Relaxed structures: Bi2RuScO6

In Bi2RuScO6, every Sc atom was replaced by Al, Ti or La. Each began in the structure of Bi2RuScO6, and the atoms and the lattice relaxed within its symmetry.

Bi2RuLaO6 (R3), spin-polarized, relaxed in PBEsol (VASP):
{"group": "R3", "cell": {"a": 5.887, "c": 14.799}, "sites": [["Bi", "3a", 0, 0, 0.003], ["Bi", "3a", 0, 0, 0.493], ["La", "3a", 0, 0, 0.2716], ["O", "9b", 0.0095, 0.3985, 0.0547], ["O", "9b", 0.0287, 0.7548, 0.875], ["Ru", "3a", 0, 0, 0.7896]]}

Bi2RuAlO6 (R3), held on the lattice of Bi2RuScO6, spin-polarized, relaxed in PBEsol (VASP):
{"group": "R3", "cell": {"a": 5.686, "c": 13.645}, "sites": [["Al", "3a", 0, 0, 0.2808], ["Bi", "3a", 0, 0, 0.0032], ["Bi", "3a", 0, 0, 0.5037], ["O", "9b", 0.0024, 0.566, 0.5462], ["O", "9b", 0.0296, 0.4455, 0.045], ["Ru", "3a", 0, 0, 0.7851]]}
